Relaxed structures: Sn2SSe

Biaxial strain was applied to Sn2SSe in the (10-10) plane. Positive strain is tensile. Indices refer to the conventional cell of the ordered crystal (R-3m). On the cubic axes of the simpler crystal in which S and Se aren't told apart, (10-10) is of the type {211}. The atoms and the rest of the lattice relaxed, so that the only stress is the imposed one.

Sn2SSe (R-3m), -1% biaxial strain in the (10-10) plane, relaxed in PBE (VASP):
{"group": "C2/m", "cell": {"a": 7.359, "b": 4.169, "c": 7.215, "beta": 109.45}, "sites": [["S", "2d", 0, 0.5, 0.5], ["Se", "2a", 0, 0, 0], ["Sn", "4i", 0.246, 0, 0.7397]]}

Sn2SSe (R-3m), -2% biaxial strain in the (10-10) plane, relaxed in PBE (VASP):
{"group": "C2/m", "cell": {"a": 7.432, "b": 4.127, "c": 7.138, "beta": 109.38}, "sites": [["S", "2d", 0, 0.5, 0.5], ["Se", "2a", 0, 0, 0], ["Sn", "4i", 0.2456, 0, 0.7394]]}

Sn2SSe (R-3m), -3% biaxial strain in the (10-10) plane, relaxed in PBE (VASP):
{"group": "C2/m", "cell": {"a": 7.503, "b": 4.085, "c": 7.061, "beta": 109.3}, "sites": [["S", "2d", 0, 0.5, 0.5], ["Se", "2a", 0, 0, 0], ["Sn", "4i", 0.2452, 0, 0.7391]]}

Sn2SSe (R-3m), -3% biaxial strain in the (10-10) plane, other dimensions held, relaxed in PBE (VASP):
{"group": "C2/m", "cell": {"a": 7.294, "b": 4.085, "c": 7.095, "beta": 110.04}, "sites": [["S", "2d", 0, 0.5, 0.5], ["Se", "2a", 0, 0, 0], ["Sn", "4i", 0.2457, 0, 0.7391]]}
